Relaxed structures: MgScAu4Al2

One point defect at a time was put into MgScAu4Al2: Au-on-Al antisite; Au vacancy (next to 4 Al, 6 Au, 3 Mg and 1 Sc); Al-on-Au antisite (next to 4 Al, 6 Au, 3 Mg and 1 Sc). The perfect cell has 32 atoms. Its lattice was held, and the atoms relaxed.

A neutral Au-on-Al antisite in MgScAu4Al2 (R-3m), 32-atom cell, relaxed in r2SCAN:
{"group": "R3m", "cell": {"a": 9.117, "c": 22.852}, "sites": [["Al", "3a", 0, 0, 0.2497], ["Al", "9b", 0.0024, 0.5012, 0.2493], ["Al", "9b", 0.0045, 0.5022, 0.7497], ["Au", "3a", 0, 0, 0.1277], ["Au", "3a", 0, 0, 0.3707], ["Au", "3a", 0, 0, 0.6223], ["Au", "3a", 0, 0, 0.7549], ["Au", "3a", 0, 0, 0.8892], ["Au", "9b", 0.0096, 0.5048, 0.8783], ["Au", "9b", 0.0215, 0.5107, 0.1211], ["Au", "9b", 0.1675, 0.3349, 0.9581], ["Au", "9b", 0.1723, 0.3446, 0.705], ["Mg", "3a", 0, 0, 0.0049], ["Mg", "9b", 0.1697, 0.3394, 0.3342], ["Sc", "3a", 0, 0, 0.5016], ["Sc", "9b", 0.0167, 0.5084, 0.4974]]}

A neutral Au-on-Al antisite in MgScAu4Al2 (R-3m), 32-atom cell, relaxed in PBEsol:
{"group": "R3m", "cell": {"a": 9.078, "c": 22.711}, "sites": [["Al", "3a", 0, 0, 0.7499], ["Al", "9b", 0.168, 0.3359, 0.0845], ["Al", "9b", 0.1688, 0.3377, 0.5833], ["Au", "3a", 0, 0, 0.1119], ["Au", "3a", 0, 0, 0.245], ["Au", "3a", 0, 0, 0.3771], ["Au", "3a", 0, 0, 0.6281], ["Au", "3a", 0, 0, 0.8719], ["Au", "9b", 0.001, 0.5005, 0.3756], ["Au", "9b", 0.0101, 0.505, 0.6281], ["Au", "9b", 0.1715, 0.343, 0.4559], ["Au", "9b", 0.1767, 0.3534, 0.2115], ["Mg", "3a", 0, 0, 0.9955], ["Mg", "9b", 0.0059, 0.5029, 0.9991], ["Sc", "3a", 0, 0, 0.4981], ["Sc", "9b", 0.1748, 0.3495, 0.836]]}

A neutral Au vacancy (next to 4 Al, 6 Au, 3 Mg and 1 Sc) in MgScAu4Al2 (R-3m), 32-atom cell, relaxed in r2SCAN:
{"group": "R3m", "cell": {"a": 9.117, "c": 22.852}, "sites": [["Al", "3a", 0, 0, 0.2494], ["Al", "3a", 0, 0, 0.7558], ["Al", "9b", 0.002, 0.501, 0.7515], ["Al", "9b", 0.168, 0.3359, 0.5837], ["Au", "3a", 0, 0, 0.1273], ["Au", "3a", 0, 0, 0.3722], ["Au", "3a", 0, 0, 0.8841], ["Au", "9b", 0.0042, 0.5021, 0.1145], ["Au", "9b", 0.0059, 0.5029, 0.3734], ["Au", "9b", 0.1698, 0.3397, 0.9607], ["Au", "9b", 0.1718, 0.3436, 0.2127], ["Mg", "3a", 0, 0, 0.0043], ["Mg", "9b", 0.1767, 0.3535, 0.3291], ["Sc", "3a", 0, 0, 0.5021], ["Sc", "9b", 0.0058, 0.5029, 0.5009]]}

A neutral Au vacancy (next to 4 Al, 6 Au, 3 Mg and 1 Sc) in MgScAu4Al2 (R-3m), 32-atom cell, relaxed in PBEsol:
{"group": "R3m", "cell": {"a": 9.078, "c": 22.711}, "sites": [["Al", "3a", 0, 0, 0.2437], ["Al", "3a", 0, 0, 0.7501], ["Al", "9b", 0.0024, 0.5012, 0.7505], ["Al", "9b", 0.1672, 0.3343, 0.5819], ["Au", "3a", 0, 0, 0.1164], ["Au", "3a", 0, 0, 0.6274], ["Au", "3a", 0, 0, 0.8724], ["Au", "9b", 0.005, 0.5025, 0.3727], ["Au", "9b", 0.007, 0.5035, 0.1219], ["Au", "9b", 0.1684, 0.3369, 0.9589], ["Au", "9b", 0.1687, 0.3373, 0.2179], ["Mg", "3a", 0, 0, 0.9959], ["Mg", "9b", 0.022, 0.511, 0.0045], ["Sc", "3a", 0, 0, 0.4973], ["Sc", "9b", 0.1695, 0.339, 0.8324]]}

A neutral Al-on-Au antisite (next to 4 Al, 6 Au, 3 Mg and 1 Sc) in MgScAu4Al2 (R-3m), 32-atom cell, relaxed in r2SCAN:
{"group": "R3m", "cell": {"a": 9.117, "c": 22.852}, "sites": [["Al", "3a", 0, 0, 0.2478], ["Al", "3a", 0, 0, 0.6279], ["Al", "3a", 0, 0, 0.7544], ["Al", "9b", 0.0029, 0.5015, 0.7494], ["Al", "9b", 0.1701, 0.3402, 0.5803], ["Au", "3a", 0, 0, 0.1161], ["Au", "3a", 0, 0, 0.3784], ["Au", "3a", 0, 0, 0.877], ["Au", "9b", 0.0014, 0.5007, 0.6246], ["Au", "9b", 0.0253, 0.5127, 0.3674], ["Au", "9b", 0.1669, 0.3338, 0.4557], ["Au", "9b", 0.1729, 0.3458, 0.2205], ["Mg", "3a", 0, 0, 0.9992], ["Mg", "9b", 0.0167, 0.5083, 0.0033], ["Sc", "3a", 0, 0, 0.501], ["Sc", "9b", 0.172, 0.344, 0.8314]]}

A neutral Al-on-Au antisite (next to 4 Al, 6 Au, 3 Mg and 1 Sc) in MgScAu4Al2 (R-3m), 32-atom cell, relaxed in PBEsol:
{"group": "R3m", "cell": {"a": 9.078, "c": 22.711}, "sites": [["Al", "3a", 0, 0, 0.2446], ["Al", "3a", 0, 0, 0.3722], ["Al", "3a", 0, 0, 0.7525], ["Al", "9b", 0.0063, 0.5031, 0.7531], ["Al", "9b", 0.1683, 0.3367, 0.5831], ["Au", "3a", 0, 0, 0.1214], ["Au", "3a", 0, 0, 0.6211], ["Au", "3a", 0, 0, 0.881], ["Au", "9b", 0.0099, 0.505, 0.1154], ["Au", "9b", 0.1668, 0.3335, 0.2114], ["Au", "9b", 0.1677, 0.3353, 0.7091], ["Au", "9b", 0.1781, 0.3563, 0.9649], ["Mg", "3a", 0, 0, 0.999], ["Mg", "9b", 0.1748, 0.3496, 0.3311], ["Sc", "3a", 0, 0, 0.4989], ["Sc", "9b", 0.0069, 0.5035, 0.5017]]}
